Relaxed structures: Rb4KI5

One point defect at a time was put into Rb4KI5: Rb vacancy (site 2 of 2); I vacancy (site 1 of 3); K interstitial. The perfect cell has 30 atoms. Its lattice was held, and the atoms relaxed.

Rb4KI5 (Immm), relaxed in r2SCAN:
{"group": "Immm", "cell": {"a": 5.185, "b": 7.348, "c": 25.964}, "sites": [["I", "2d", 0, 0.5, 0], ["I", "4j", 0, 0.5, 0.201], ["I", "4j", 0, 0.5, 0.4046], ["K", "2a", 0, 0, 0], ["Rb", "4i", 0, 0, 0.1977], ["Rb", "4i", 0, 0, 0.4004]]}

A neutral Rb vacancy (site 2 of 2) in Rb4KI5 (Immm), 30-atom cell, spin-polarized, relaxed in r2SCAN:
29
Lattice="5.1851 7.3481 0 -10.3701 7.3481 0 -2.5925 -3.674 12.9821" pbc="T T T"
I 0.066 3.683 0.069
I -0.066 11.013 0.069
I -7.778 7.348 2.422
I 2.596 7.342 2.481
I -2.596 7.354 2.481
Rb -2.593 3.674 2.56
Rb -7.741 11.031 2.625
Rb -2.63 11.013 2.625
Rb -5.234 7.342 5.089
Rb -10.321 7.354 5.089
I -5.183 3.679 5.212
I -0.002 3.669 5.212
Rb 0 7.348 5.167
I -5.185 11.022 5.265
I -2.494 0.015 7.645
I -2.691 7.333 7.645
I -7.778 7.348 7.772
Rb -7.731 3.631 7.89
Rb -2.593 3.674 7.9
Rb 2.546 3.717 7.89
Rb -0.051 -0.028 10.376
Rb -5.134 7.376 10.376
I -0.005 3.604 10.549
I -10.37 3.674 10.51
I -5.18 3.744 10.549
K -2.62 -3.632 12.957
K -7.75 3.632 12.957
K -2.593 3.674 12.973
I -7.778 7.348 12.963

A neutral Rb vacancy (site 2 of 2) in Rb4KI5 (Immm), 30-atom cell, spin-polarized, relaxed in PBEsol (doubtful):
29
Lattice="5.1138 7.2453 0 -10.2277 7.2453 0 -2.5569 -3.6227 12.7984" pbc="T T T"
I 0.077 3.634 0.08
I -0.077 10.857 0.08
I -7.671 7.245 2.382
Rb -2.557 3.623 2.511
I -2.555 7.25 2.451
I 2.555 7.241 2.451
Rb -7.634 10.877 2.586
Rb -2.594 10.859 2.586
Rb -5.162 7.239 5.02
Rb -10.18 7.251 5.02
I -5.11 3.628 5.134
I -0.003 3.618 5.134
Rb 0 7.245 5.107
I -5.114 10.868 5.198
I -2.452 0.015 7.537
I -2.662 7.23 7.537
I -7.671 7.245 7.665
Rb -7.621 3.576 7.782
Rb -2.557 3.623 7.793
Rb 2.507 3.669 7.782
Rb -0.054 -0.024 10.235
Rb -5.06 7.269 10.235
I -0.004 3.542 10.384
I -10.228 3.623 10.36
I -5.11 3.704 10.384
K -2.593 -3.572 12.767
K -7.634 3.572 12.767
K -2.557 3.623 12.773
I -7.671 7.245 12.782

A neutral I vacancy (site 1 of 3) in Rb4KI5 (Immm), 30-atom cell, spin-polarized, relaxed in r2SCAN:
{"group": "C2/m", "cell": {"a": 8.993, "b": 25.964, "c": 12.71, "beta": 90.11}, "sites": [["I", "4g", 0, 0.0952, 0], ["I", "4g", 0, 0.2992, 0], ["I", "4i", 0.169, 0, 0.6655], ["I", "8j", 0.1672, 0.4044, 0.6662], ["I", "8j", 0.169, 0.1999, 0.6685], ["K", "2d", 0, 0.5, 0.5], ["K", "4i", 0.1591, 0, 0.171], ["Rb", "4h", 0, 0.1, 0.5], ["Rb", "4h", 0, 0.3014, 0.5], ["Rb", "8j", 0.1619, 0.4027, 0.1627], ["Rb", "8j", 0.166, 0.1978, 0.1666]]}

A neutral I vacancy (site 1 of 3) in Rb4KI5 (Immm), 30-atom cell, spin-polarized, relaxed in PBEsol:
{"group": "C2/m", "cell": {"a": 8.868, "b": 25.597, "c": 12.534, "beta": 90.1}, "sites": [["I", "4g", 0, 0.0949, 0], ["I", "4g", 0, 0.2994, 0], ["I", "4i", 0.1705, 0, 0.6652], ["I", "8j", 0.1673, 0.4045, 0.6669], ["I", "8j", 0.1682, 0.2003, 0.668], ["K", "2d", 0, 0.5, 0.5], ["K", "4i", 0.1561, 0, 0.1725], ["Rb", "4h", 0, 0.1001, 0.5], ["Rb", "4h", 0, 0.3017, 0.5], ["Rb", "8j", 0.1637, 0.4016, 0.1645], ["Rb", "8j", 0.1661, 0.1978, 0.1664]]}

A neutral K interstitial in Rb4KI5 (Immm), 30-atom cell, relaxed in r2SCAN:
31
Lattice="5.1851 7.3481 0 -10.3701 7.3481 0 -2.5925 -3.674 12.9821" pbc="T T T"
I 0.022 10.961 0.014
Rb -7.777 10.818 2.204
I -7.701 7.264 2.36
I -2.662 7.349 2.431
I 2.58 7.356 2.411
Rb -2.567 11.001 2.526
Rb -2.631 3.695 2.573
K 2.647 5.548 5.138
Rb -5.203 7.377 5.122
Rb -9.936 7.605 5.131
Rb -0.338 7.612 5.125
I -5.212 3.783 5.23
I -5.061 11.032 5.225
I -0.119 3.8 5.267
I -2.61 0.057 7.817
I -2.67 7.385 7.792
Rb -7.75 3.686 7.925
Rb -2.66 3.73 7.902
I -7.688 7.315 7.873
Rb -7.777 10.875 8.218
Rb -5.259 -0.039 10.383
Rb -10.372 7.312 10.409
Rb -5.115 7.307 10.446
I -5.18 3.631 10.515
I -10.307 3.649 10.582
I -0.092 3.63 10.572
I -2.685 -0.059 12.909
K -7.719 3.608 12.934
I -7.713 7.322 12.903
K -2.662 3.628 12.98
K -7.781 10.971 12.953

A neutral K interstitial in Rb4KI5 (Immm), 30-atom cell, relaxed in PBEsol:
31
Lattice="5.1138 7.2453 0 -10.2277 7.2453 0 -2.5569 -3.6227 12.7984" pbc="T T T"
K -0.071 7.199 0.007
I 0.024 10.803 0.017
Rb -7.667 10.665 2.143
I -7.594 7.167 2.335
I -2.635 7.248 2.405
I 2.557 7.258 2.386
Rb -2.595 3.646 2.536
Rb -2.534 10.849 2.488
K 2.604 5.456 5.068
Rb -5.132 7.274 5.051
Rb -9.796 7.494 5.059
Rb -0.341 7.515 5.051
I -5.141 3.734 5.153
I -0.123 3.733 5.197
I -4.988 10.87 5.159
I -2.568 0.062 7.7
I -2.635 7.282 7.675
Rb -7.639 3.637 7.816
Rb -2.628 3.681 7.792
I -7.583 7.219 7.756
Rb -7.671 10.722 8.127
Rb -5.191 -0.038 10.23
Rb -10.231 7.211 10.259
Rb -5.037 7.204 10.294
I -10.159 3.601 10.434
I -5.105 3.58 10.365
I -0.099 3.579 10.422
I -2.657 -0.06 12.723
I -7.599 7.223 12.71
K -7.61 3.554 12.75
K -7.672 10.818 12.768
